Relaxed structures: Y2Mo2O7

In Y2Mo2O7, one Y atom in 8 was replaced by Dy or Lu. All runs used one cell of 44 atoms, in which the atoms and the lattice relaxed.

Lu substituting for Y in Y2Mo2O7 (Fd-3m), 1 in 8, spin-polarized, relaxed in r2SCAN:
{"group": "P2/m", "cell": {"a": 7.249, "b": 7.254, "c": 10.255, "beta": 90.1}, "sites": [["Lu", "1d", 0.5, 0, 0], ["Mo", "1b", 0, 0.5, 0], ["Mo", "1c", 0, 0, 0.5], ["Mo", "1e", 0.5, 0.5, 0], ["Mo", "1g", 0.5, 0, 0.5], ["Mo", "4o", 0.2499, 0.2496, 0.2495], ["O", "2m", 0.2504, 0, 0.5878], ["O", "2m", 0.253, 0, 0.1622], ["O", "2m", 0.2534, 0, 0.8771], ["O", "2n", 0.2496, 0.5, 0.336], ["O", "2n", 0.2503, 0.5, 0.6253], ["O", "2n", 0.2506, 0.5, 0.913], ["O", "4o", 0.0371, 0.2872, 0.1252], ["O", "4o", 0.0384, 0.2112, 0.375], ["O", "4o", 0.4612, 0.2861, 0.1236], ["O", "4o", 0.4614, 0.2123, 0.3749], ["Y", "1a", 0, 0, 0], ["Y", "1f", 0, 0.5, 0.5], ["Y", "1h", 0.5, 0.5, 0.5], ["Y", "4o", 0.2517, 0.2497, 0.7509]]}

Lu substituting for Y in Y2Mo2O7 (Fd-3m), 1 in 8, spin-polarized, relaxed in PBEsol:
{"group": "P2/m", "cell": {"a": 7.207, "b": 7.214, "c": 10.198, "beta": 90.04}, "sites": [["Lu", "1d", 0.5, 0, 0], ["Mo", "1b", 0, 0.5, 0], ["Mo", "1c", 0, 0, 0.5], ["Mo", "1e", 0.5, 0.5, 0], ["Mo", "1g", 0.5, 0, 0.5], ["Mo", "4o", 0.2499, 0.2497, 0.2496], ["O", "2m", 0.2501, 0, 0.5881], ["O", "2m", 0.2525, 0, 0.1616], ["O", "2m", 0.2532, 0, 0.8768], ["O", "2n", 0.2501, 0.5, 0.6254], ["O", "2n", 0.2502, 0.5, 0.3367], ["O", "2n", 0.2503, 0.5, 0.9124], ["O", "4o", 0.0366, 0.2867, 0.1251], ["O", "4o", 0.0381, 0.212, 0.375], ["O", "4o", 0.4618, 0.2859, 0.1238], ["O", "4o", 0.4622, 0.2126, 0.375], ["Y", "1a", 0, 0, 0], ["Y", "1f", 0, 0.5, 0.5], ["Y", "1h", 0.5, 0.5, 0.5], ["Y", "4o", 0.2515, 0.2497, 0.7508]]}
